Hf3Sb (P63/mmc)

The starting structure is that of Hf3Bi (P6_3/mmc), with Bi replaced by Sb.

We optimised the atoms and lattice with plane-wave PBE in GPAW, keeping the symmetry. For comparison we relaxed it with the machine-learned potential PET-MAD-S 1.6.

Computing times, on virtual CPUs of a shared server
Method | k-points | One run
PBE (GPAW) | 7×7×8 | 3.2 min on 4 CPUs
PET-MAD-S 1.6 | n/a | under 1 s on 1 CPU
One run is the wall time to compute the 8-atom cell from scratch, at fixed geometry with those k-points, plus any analysis of its bands, orbitals and charges, which differs between methods.

The density of states is a broadened average over interpolated bands, and can be 20% or more from the value at the Fermi level itself.

The crystal is hexagonal (P63/mmc). Its primitive cell in extended XYZ format, in Å:
8
Lattice="6.2275 0 0 -3.1137 5.3932 0 0 0 5.1526" pbc="T T T"
Sb 3.114 1.798 1.288
Sb 0 3.595 3.864
Hf 1.541 0.89 3.864
Hf 4.687 0.89 3.864
Hf 3.114 3.614 3.864
Hf 1.573 4.504 1.288
Hf -1.573 4.504 1.288
Hf 0 1.779 1.288

At 0 K, local-orbital PBE in the program CP2K finds no imaginary vibration at the zone centre, though PET-MAD-S 1.6 finds it unstable, with imaginary vibration at the zone centre (down to 39i cm⁻¹).

Method | Formation energy (eV/atom) | Volume per atom (Å³) | Density of states at E_F (states/eV per atom) | Highest phonon at Γ (cm⁻¹)
PBE | −0.218 | 21.63 | 1.20 | n/a
PET-MAD-S 1.6 | −0.289 | 21.29 | n/a | 164

It has no band gap in PBE, and the states at the Fermi level are mainly Hf d.